Sc3HfTa2P6 (C2/m)

This crystal was modelled from ScHfP2 (R-3m) by replacing 66.7% of the Hf by Zr in an ordered pattern, then replacing Zr by Ta.

Method
Our DFT code relaxed the cell in r2SCAN, with our DFT code's soft PAW datasets, plane waves to 500 eV, Gaussian smearing of 0.1 eV. A copy was also relaxed with the hybrid HSE06 (our DFT code), PBEsol (our DFT code) and the machine-learned potential PET-OMAD-S.

Computing times, on virtual CPUs of a shared Intel Xeon server
Method | k-points | One run
r2SCAN (our DFT code) | 6×6×6 | 2 min on 2 CPUs
r2SCAN (VASP) | 6×6×6 | not given
PBEsol (our DFT code) | 6×6×6 | 2.2 min on 1 CPU
r2SCAN+rVV10+SOC (our DFT code) | 6×6×6 | 2.1 min on 6 CPUs
HSEsol (our DFT code) | 6×6×6 | 2.5 min on 8 CPUs
HSE06 (our DFT code) | 6×6×6 | 1.9 min on 8 CPUs
PET-OMAD-S | n/a | under 1 s on 1 CPU
One run is the wall time to compute the 12-atom cell from scratch, at fixed geometry with those k-points, plus any analysis of its bands, orbitals and charges, which differs between methods.

The formation energy's elemental references include orthorhombic P. HSE06 tends to make a metal's bands too wide and its moments too large, so a GGA is often nearer to measurement. The density of states is a broadened average over interpolated bands, and can be 20% or more from the value at the Fermi level itself.

Properties
Property | r2SCAN | HSE06 | PBEsol | PET-OMAD-S
Formation energy (eV/atom) | −1.309 | −1.309 | −1.233 | −1.240
Volume per atom (Å³) | 17.46 | 17.31 | 16.95 | 16.96
Density of states within 0.4 eV of E_F (states/eV per atom) | 0.36 | 0.28 | 0.37 | n/a

It has no band gap in r2SCAN, and the states at the Fermi level are mainly Ta d and Sc d. It has none in HSEsol or HSE06 either.

Stability
At 0 K, PBEsol finds no imaginary vibration at the zone centre, though PET-OMAD-S finds a vibration that is very soft or unstable.

Structure
Monoclinic, C2/m (No. 12), with a = 6.299 Å, b = 11.000 Å, c = 6.410 Å, β = 109.3°
P 8j (0.248, 0.1679, 0.254), 4i (0.237, 0, 0.735)
Sc 4g (0, 0.3357, 0), 2a (0, 0, 0)
Ta 4h (0, 0.1764, 1/2)
Hf 2d (0, 1/2, 1/2)